Crystal record: NiAg4Al5 (P4/mmm)

This crystal was built from NiCu4Al5 (P4/mmm) by replacing Cu by Ag.

Method
Structure relaxed by r2SCAN in our DFT code. Relaxed separately: PBEsol (our DFT code) and the machine-learned potential PET-OMat-S.

Computing times, on virtual CPUs of a shared AMD EPYC server
Method | k-points | One run
r2SCAN (our DFT code) | 11×11×2 | 51 s on 1 CPU
PBEsol (our DFT code) | 11×11×2 | 40 s on 1 CPU
LAK (VASP) | 11×11×2 | not given
HSE06 (our DFT code) | 10×10×2 | 47 s on 4 CPUs
PET-OMat-S | n/a | under 1 s on 1 CPU
One run is the wall time to compute the 10-atom cell from scratch, at fixed geometry with those k-points, plus any analysis of its bands, orbitals and charges, which differs between methods.

The cell's proportions changed by 29% as it relaxed. The properties listed below are for a state with no moment on Ni. The density of states is a broadened average over interpolated bands, and can be 20% or more from the value at the Fermi level itself.

Structure
Tetragonal, P4/mmm (No. 123), with a = 2.882 Å, c = 18.594 Å
Al 1d (1/2, 1/2, 1/2), 2h (1/2, 1/2, 0.0755), 2h (1/2, 1/2, 0.2857)
Ni 1a (0, 0, 0)
Ag 2g (0, 0, 0.1802), 2g (0, 0, 0.3916)

Properties
Property | Method and value
Formation energy (eV/atom) | r2SCAN gives −0.118, PBEsol gives −0.171, PET-OMat-S gives −0.149
Volume per atom (Å³) | r2SCAN gives 15.44, PBEsol gives 15.23, PET-OMat-S gives 15.84
Density of states at E_F (states/eV per atom) | r2SCAN gives 0.30, PBEsol gives 0.32
Highest phonon at Γ (cm⁻¹) | PBEsol gives 326, PET-OMat-S gives 307

It has no band gap in r2SCAN. It has none in HSE06 either. The force field EAM has no result, as it relaxes the parent to another structure.

Stability
At 0 K, PBEsol finds it unstable against strain.